Relaxed structures: AgNO3

A uniaxial stress strained AgNO3 along [0001]. Positive strain is tensile. The atoms and the rest of the lattice relaxed, so that the only stress is the imposed one.

AgNO3 (R3c), -2% uniaxial strain along [0001], relaxed in PBEsol (Quantum ESPRESSO):
{"group": "R3c", "cell": {"a": 5.125, "c": 16.616}, "sites": [["Ag", "6a", 0, 0, 0.475], ["N", "6a", 0, 0, 0.2279], ["O", "18b", 0.0081, 0.2503, 0.728]]}

AgNO3 (R3c), -1% uniaxial strain along [0001], relaxed in PBEsol (Quantum ESPRESSO):
{"group": "R3c", "cell": {"a": 5.109, "c": 16.786}, "sites": [["Ag", "6a", 0, 0, 0.0248], ["N", "6a", 0, 0, 0.2721], ["O", "18b", 0.0902, 0.4157, 0.9387]]}

AgNO3 (R3c), +1% uniaxial strain along [0001], relaxed in PBEsol (Quantum ESPRESSO):
{"group": "R3c", "cell": {"a": 5.077, "c": 17.125}, "sites": [["Ag", "6a", 0, 0, 0.4756], ["N", "6a", 0, 0, 0.2278], ["O", "18b", 0.0068, 0.2521, 0.7278]]}

AgNO3 (R3c), +2% uniaxial strain along [0001], relaxed in PBEsol (Quantum ESPRESSO):
{"group": "R3c", "cell": {"a": 5.061, "c": 17.295}, "sites": [["Ag", "6a", 0, 0, 0.0242], ["N", "6a", 0, 0, 0.2723], ["O", "18b", 0.0869, 0.4141, 0.9389]]}

AgNO3 (R3c), +2% uniaxial strain along [0001], other dimensions held, relaxed in PBEsol (Quantum ESPRESSO):
{"group": "R3c", "cell": {"a": 5.093, "c": 17.295}, "sites": [["Ag", "6a", 0, 0, 0.4761], ["N", "6a", 0, 0, 0.2277], ["O", "18b", 0.0048, 0.2504, 0.7277]]}
